Relaxed structures: Li2AgBi

Superlattices of Li2AgBi and Li2AgSb were built with (001) interfaces. Each has n planes of Bi and then n of Sb, and n was varied. Each stands free: its atoms and lattice relaxed, so the two kinds of layer share one in-plane lattice. The two pure crystals are given unstrained, in the same structure.

Li2AgBi (F-43m), unstable to distortion according to a learned potential, relaxed in PBE (SIESTA):
{"group": "F-43m", "cell": {"a": 6.836}, "sites": [["Ag", "4c", 0.25, 0.25, 0.25], ["Bi", "4a", 0, 0, 0], ["Li", "4b", 0, 0, 0.5], ["Li", "4d", 0.25, 0.25, 0.75]]}

Li4Ag2BiSb (P-4m2), 1 + 1 superlattice, unstable to distortion according to a learned potential, relaxed in PBEsol (VASP):
{"group": "P-4m2", "cell": {"a": 4.692, "c": 6.63}, "sites": [["Ag", "2g", 0, 0.5, 0.7618], ["Bi", "1c", 0.5, 0.5, 0.5], ["Li", "1b", 0.5, 0.5, 0], ["Li", "1d", 0, 0, 0.5], ["Li", "2g", 0, 0.5, 0.2442], ["Sb", "1a", 0, 0, 0]]}

Li4Ag2BiSb (P-4m2), 1 + 1 superlattice, unstable to distortion according to a learned potential, relaxed in PBE (SIESTA):
{"group": "P-4m2", "cell": {"a": 4.768, "c": 6.749}, "sites": [["Ag", "2g", 0, 0.5, 0.7618], ["Bi", "1c", 0.5, 0.5, 0.5], ["Li", "1b", 0.5, 0.5, 0], ["Li", "1d", 0, 0, 0.5], ["Li", "2g", 0, 0.5, 0.2432], ["Sb", "1a", 0, 0, 0]]}

Li4Ag2BiSb (P-4m2), 2 + 2 superlattice, relaxed in r2SCAN (our DFT code):
{"group": "P-4m2", "cell": {"a": 4.74, "c": 13.415}, "sites": [["Ag", "1a", 0, 0, 0], ["Ag", "1d", 0, 0, 0.5], ["Ag", "2f", 0.5, 0.5, 0.2399], ["Bi", "2g", 0, 0.5, 0.6288], ["Li", "1b", 0.5, 0.5, 0], ["Li", "1c", 0.5, 0.5, 0.5], ["Li", "2e", 0, 0, 0.2428], ["Li", "2g", 0, 0.5, 0.3689], ["Li", "2g", 0, 0.5, 0.8805], ["Sb", "2g", 0, 0.5, 0.1212]]}

Li4Ag2BiSb (P-4m2), 2 + 2 superlattice, relaxed in PBEsol (VASP):
{"group": "P-4m2", "cell": {"a": 4.695, "c": 13.251}, "sites": [["Ag", "1a", 0, 0, 0], ["Ag", "1d", 0, 0, 0.5], ["Ag", "2f", 0.5, 0.5, 0.2398], ["Bi", "2g", 0, 0.5, 0.6288], ["Li", "1b", 0.5, 0.5, 0], ["Li", "1c", 0.5, 0.5, 0.5], ["Li", "2e", 0, 0, 0.2427], ["Li", "2g", 0, 0.5, 0.3693], ["Li", "2g", 0, 0.5, 0.8802], ["Sb", "2g", 0, 0.5, 0.1212]]}

Li4Ag2BiSb (P-4m2), 2 + 2 superlattice, relaxed in PBE (SIESTA):
{"group": "P-4m2", "cell": {"a": 4.774, "c": 13.469}, "sites": [["Ag", "1a", 0, 0, 0], ["Ag", "1d", 0, 0, 0.5], ["Ag", "2f", 0.5, 0.5, 0.2396], ["Bi", "2g", 0, 0.5, 0.629], ["Li", "1b", 0.5, 0.5, 0], ["Li", "1c", 0.5, 0.5, 0.5], ["Li", "2e", 0, 0, 0.242], ["Li", "2g", 0, 0.5, 0.3692], ["Li", "2g", 0, 0.5, 0.8803], ["Sb", "2g", 0, 0.5, 0.1209]]}

Li2AgSb (F-43m), unstable to distortion according to a learned potential, relaxed in PBE (SIESTA):
{"group": "F-43m", "cell": {"a": 6.653}, "sites": [["Ag", "4c", 0.25, 0.25, 0.25], ["Li", "4b", 0, 0, 0.5], ["Li", "4d", 0.25, 0.25, 0.75], ["Sb", "4a", 0, 0, 0]]}
